Relaxed structures: LaBi2FeO6

One point defect at a time was put into LaBi2FeO6: Bi vacancy (site 1 of 2); Fe-on-Bi antisite (site 1 of 2). The perfect cell has 30 atoms. Its lattice was held, and the atoms relaxed.

A neutral Bi vacancy (site 1 of 2) in LaBi2FeO6 (R3), 30-atom cell, spin-polarized, relaxed in PBEsol (VASP):
29
Lattice="-5.9097 0 0 2.9548 -5.1179 0 0 0 14.5703" pbc="T T T"
Fe 0 -3.412 0.721
O 1.18 -4.783 1.586
O -1.777 -3.749 1.586
O 0.597 -1.704 1.586
Bi -2.955 -1.706 2.398
La 0 0 3.313
O -3.548 -3.063 4.122
O -1.483 -1.541 4.122
O -3.834 -0.514 4.122
Bi 0 -3.412 4.92
Fe -2.955 -1.706 5.507
O -1.668 -2.753 6.352
O -4.505 -2.297 6.352
O -2.691 -0.068 6.352
La 0 -3.412 8.182
O -1.423 -4.773 9.422
O 1.89 -3.964 9.422
O -0.467 -1.499 9.422
Bi -2.955 -1.706 9.941
Fe 0 0 10.328
O -2.487 -3.404 11.418
O -4.659 -1.262 11.418
O -1.719 -0.452 11.418
Bi 0 -3.412 12.083
La -2.955 -1.706 13.171
O -0.759 -4.737 13.799
O 1.527 -3.406 13.799
O -0.768 -2.092 13.799
Bi 0 0 14.552

A neutral Fe-on-Bi antisite (site 1 of 2) in LaBi2FeO6 (R3), 30-atom cell, spin-polarized, relaxed in PBEsol (VASP):
30
Lattice="-5.9097 0 0 2.9548 -5.1179 0 0 0 14.5703" pbc="T T T"
Bi 0 0 0.339
Fe 0 -3.412 0.931
O 1.247 -4.718 1.808
O -1.755 -3.839 1.808
O 0.508 -1.678 1.808
Bi -2.955 -1.706 2.438
La 0 0 3.809
O -3.809 -2.974 4.09
O -1.43 -1.811 4.09
O -3.626 -0.333 4.09
Bi 0 -3.412 4.855
Fe -2.955 -1.706 5.674
O -2.041 -3.406 6.368
O -4.884 -1.647 6.368
O -1.94 -0.065 6.368
Fe 0 0 7.564
La 0 -3.412 8.032
O -1.411 -5.044 8.832
O 2.119 -3.818 8.832
O -0.708 -1.374 8.832
Bi -2.955 -1.706 9.689
Fe 0 0 10.413
O -2.39 -3.397 11.238
O -4.702 -1.35 11.238
O -1.773 -0.371 11.238
Bi 0 -3.412 12.351
La -2.955 -1.706 12.997
O -0.663 -4.828 13.965
O 1.558 -3.279 13.965
O -0.894 -2.129 13.965
